Lu2CuO4 (I4/mmm)

This crystal was built from Gd2CuO4 (I4/mmm) by replacing Gd by Lu.

How was it computed?
Structure relaxed by PBEsol in the program VASP. Relaxed separately: the machine-learned potential MACE-MPA-0.

Computing times, on virtual CPUs of a shared Intel Xeon server
Method | k-points | One run
PBEsol (VASP) | 10×10×10 | not given
r2SCAN (our DFT code) | 10×10×10 | 87 s on 1 CPU
r2SCAN-L (VASP) | 10×10×10 | not given
HSE06 (our DFT code) | 8×8×8 | 4.5 min on 6 CPUs
MACE-MPA-0 | n/a | under 1 s on 1 CPU
PBEsol+DMFT (w2dynamics) | 12×12×12 | not given
One run is the wall time to compute the 7-atom cell from scratch, at fixed geometry with those k-points, plus any analysis of its bands, orbitals and charges, which differs between methods. DMFT's k-points and times are for primitive cells, which can have fewer atoms, and one run covers its bands and all the iterations of its loop.

A machine-learned potential finds that this structure, once disturbed, distorts and gains at least 52 meV per atom. The density of states is a broadened average over interpolated bands, and can be 20% or more from the value at the Fermi level itself.

What does the calculation predict?
Property | Method and value
Formation energy (eV/atom) | PBEsol gives −2.719, MACE-MPA-0 gives −2.874
Volume per atom (Å³) | PBEsol gives 11.64, MACE-MPA-0 gives 11.89
Bulk modulus (GPa) | MACE-MPA-0 gives 160
Density of states at E_F (states/eV per atom) | PBEsol gives 0.10
Highest phonon at Γ (cm⁻¹) | MACE-MPA-0 gives 631

It has no band gap in PBEsol, and the states at the Fermi level are mainly Cu d and O p. It has none in HSE06 either. Dynamical mean-field theory (PBEsol+DMFT in w2dynamics; U = 9.4 eV and J = 0.98 eV on Cu d; a static U of 8 eV on O p; no 4f states) describes the paramagnet at 600 K. Such results depend on U and J, and some true Mott insulators stay metals. The paramagnet is a Fermi liquid. It has a mass enhancement of 2.1 and no large unscreened d moment.

What is known of its stability?
At 0 K, PBEsol in our DFT code finds no imaginary vibration at the zone centre, though MACE-MPA-0 finds it unstable, with imaginary vibration in a supercell of 56 atoms (down to 220i cm⁻¹).

Where are the atoms?
data_Lu2CuO4
_symmetry_space_group_name_H-M 'I4/mmm'
_symmetry_Int_Tables_number 139
_cell_length_a 3.791
_cell_length_b 3.791
_cell_length_c 11.338
_cell_angle_alpha 90
_cell_angle_beta 90
_cell_angle_gamma 90
loop_
_atom_site_label
_atom_site_fract_x
_atom_site_fract_y
_atom_site_fract_z
O1 0 0.5 0
O2 0 0.5 0.25
Cu1 0 0 0
Lu1 0 0 0.3479